As3AlN3Sb (Cm)

This crystal was modelled from In3AlN3P (Cm; itself made from InN by substitution) by replacing P by Sb, then replacing In by As.

How was it computed?
Structure relaxed by r2SCAN in our DFT code. Relaxed separately: the hybrid HSE12s+SOC (our DFT code), PBEsol (our DFT code) and the machine-learned potential PET-MAD-S 1.6.

Computing times, on virtual CPUs of a shared AMD EPYC server
Method | k-points | One run
r2SCAN (our DFT code) | 8×8×8 | 2.7 min on 1 CPU
PBEsol (our DFT code) | 8×8×8 | 88 s on 1 CPU
r2SCAN-L (VASP) | 8×8×8 | not given
SCAN (VASP) | 8×8×8 | not given
HSE06 (our DFT code) | 8×8×8 | 85 s on 8 CPUs
HSE12s+SOC (our DFT code) | 8×8×8 | 6.3 min on 16 CPUs
PET-MAD-S 1.6 | n/a | under 1 s on 1 CPU
One run is the wall time to compute the 8-atom cell from scratch, at fixed geometry with those k-points, plus any analysis of its bands, orbitals and charges, which differs between methods.

A machine-learned potential finds that this structure, once disturbed, distorts and gains at least 196 meV per atom. HSE12s is a refit of the screened hybrid HSE06, with more exact exchange of half the range.

Where are the atoms?
The crystal is monoclinic, Cm (No. 8), with a = 7.241 Å, b = 7.774 Å, c = 5.503 Å, β = 119.2°. Its sites are N 4b (0.314, 0.296, 0.711), 2a (0.963, 0, 0.343); Al 2a (0.806, 0, 0.531); Sb 2a (0.377, 0, 0.187); As 4b (0.238, 0.318, 0.970), 2a (0.250, 0, 0.577). Al has 3 N at 1.86 to 1.87 and 1 Sb at 2.73 Å.

What does the calculation predict?
Method | Formation energy (eV/atom) | Volume per atom (Å³) | Highest TO phonon at Γ (cm⁻¹)
r2SCAN | 0.258 | 16.90 | 795
HSE12s+SOC | n/a | 16.32 | n/a
PBEsol | 0.223 | 16.19 | 745
PET-MAD-S 1.6 | 0.254 | 17.44 | 822

It has no band gap in r2SCAN. It has none in HSE12s+SOC either.

What is known of its stability?
At 0 K, r2SCAN finds it unstable, with imaginary vibration at the zone centre (down to 197i cm⁻¹). In r2SCAN it is unstable against its elements.